Mg2Zn2SiGeO8 (Cm)

This crystal was modelled from MgZnGeO4 (C2/m; itself made from Mg2SiO4 by substitution) by replacing 50% of the Ge by Si in an ordered pattern.

Method
The geometry is from r2SCAN (VASP, 520 eV cutoff) under symmetry constraints. Single-point runs followed with the hybrid HSE06@PBE (GPAW). Values from PBE (VASP) follow a separate relaxation.

Computing times, on virtual CPUs of a shared server
Method | k-points | One run
r2SCAN (VASP) | 5×5×5 | not given
r2SCAN (GPAW) | 5×5×5 | 4.7 min on 8 CPUs
PBE (VASP) | 5×5×5 | not given
SCAN (VASP) | 5×5×5 | not given
HSE06@PBE (GPAW) | 3×3×3 | 3.6 min on 4 CPUs
One run is the wall time to compute the 14-atom cell from scratch, at fixed geometry with those k-points, plus any analysis of its bands, orbitals and charges, which differs between methods.

Structure
The crystal is monoclinic (Cm). Its primitive cell in POSCAR format:
Mg2Zn2SiGeO8
1.0
5.173 -2.9832 -0.0076
5.173 2.9832 -0.0076
-0.007 0 4.8881
O Mg Zn Si Ge
8 2 2 1 1
Direct
0.3304 0.3304 0.2602
0.8227 0.3606 0.2301
0.6694 0.6694 0.7082
0.8186 0.8186 0.2373
0.3606 0.8227 0.2301
0.1861 0.6234 0.7838
0.1905 0.1905 0.7737
0.6234 0.1861 0.7838
0.0044 0.4981 0.4974
0.4981 0.0044 0.4974
0.4979 0.4979 0.4966
0.998 0.998 0.0125
0.333 0.333 0.9277
0.6669 0.6669 0.0613

Properties
Band gap (eV): r2SCAN gives 3.43, HSE06@PBE gives 4.75, PBE gives 2.61
Formation energy (eV/atom): r2SCAN gives −2.350, PBE gives −2.100
Volume per atom (Å³): r2SCAN gives 10.78, PBE gives 11.23
Harmonic-mean electron mass (m_e): r2SCAN gives 0.357, PBE gives 0.331

In r2SCAN the gap is nearly direct; the valence edge is mainly O p and Zn d; the conduction edge is mainly O s and Zn s. Local-orbital PBE in the program CP2K has no result, as its relaxation didn't settle in 14 steps.

Stability
At 0 K, the machine-learned potential MACE-MPA-0 finds it unstable against strain.